Relaxed structures: In6PN5

Films of In6PN5 with (10-10) faces were cut to different thicknesses. Each has the bulk's composition, and bare surfaces. Indices refer to the conventional cell of the ordered crystal (P31m). The in-plane lattice was held at the bulk's, and all atoms relaxed.

The (10-10) surface of In6PN5 (P31m), 5.5 Å film, relaxed in PBEsol:
12
Lattice="5.8876 0 0 0 6.293 0 0 0 17.0726" pbc="T T F"
N 3.711 5.15 6.637
In 2.786 0.713 6.668
N 0.761 1.047 6.686
In 5.72 5.494 6.955
P 3.774 2.09 8.536
In 0.397 2.156 8.536
N 0.783 4.297 8.536
In 2.945 4.406 8.536
In 5.72 5.494 10.117
In 2.786 0.713 10.405
N 0.761 1.047 10.387
N 3.711 5.15 10.435

The (10-10) surface of In6PN5 (P31m), 10.9 Å film, relaxed in PBEsol:
24
Lattice="5.8876 0 0 0 6.293 0 0 0 22.5228" pbc="T T F"
In 2.753 0.714 6.648
N 3.687 5.158 6.613
N 0.728 1.018 6.747
In 5.672 5.483 7.073
In 0.362 2.138 8.548
P 3.735 2.097 8.47
In 2.905 4.425 8.475
N 0.754 4.282 8.581
N 3.7 5.232 10.338
N 0.759 1.02 10.425
In 5.876 5.263 10.402
In 2.924 0.928 10.553
In 2.924 4.075 11.969
In 5.876 2.116 12.121
N 0.759 4.166 12.098
N 3.7 2.086 12.185
N 0.754 1.135 13.942
In 2.905 1.278 14.047
In 0.362 5.284 13.974
P 3.735 5.244 14.053
In 5.672 2.337 15.45
N 0.728 4.165 15.775
N 3.687 2.012 15.91
In 2.753 3.86 15.874

The (10-10) surface of In6PN5 (P31m), 16.4 Å film, relaxed in PBEsol:
36
Lattice="5.8876 0 0 0 6.293 0 0 0 27.9731" pbc="T T F"
In 2.736 0.709 6.643
N 3.673 5.156 6.597
N 0.712 1.011 6.775
In 5.652 5.478 7.09
P 3.722 2.097 8.457
In 2.886 4.421 8.457
In 0.347 2.131 8.578
N 0.737 4.278 8.599
N 3.691 5.234 10.307
In 5.864 5.263 10.421
In 2.911 0.925 10.536
N 0.744 1.021 10.458
In 2.913 4.076 11.932
N 0.753 4.159 12.124
N 3.698 2.097 12.15
In 5.872 2.107 12.185
N 0.751 1.137 13.987
In 2.914 1.309 13.987
P 3.716 5.244 13.987
In 0.356 5.261 13.987
N 3.698 2.097 15.823
In 5.872 2.107 15.788
N 0.753 4.159 15.849
In 2.913 4.076 16.041
In 2.911 0.925 17.437
N 0.744 1.021 17.515
In 5.864 5.263 17.552
N 3.691 5.234 17.666
In 0.347 2.131 19.395
N 0.737 4.278 19.374
P 3.722 2.097 19.516
In 2.886 4.421 19.517
In 5.652 5.478 20.884
N 0.712 1.011 21.199
In 2.736 0.709 21.33
N 3.673 5.156 21.376
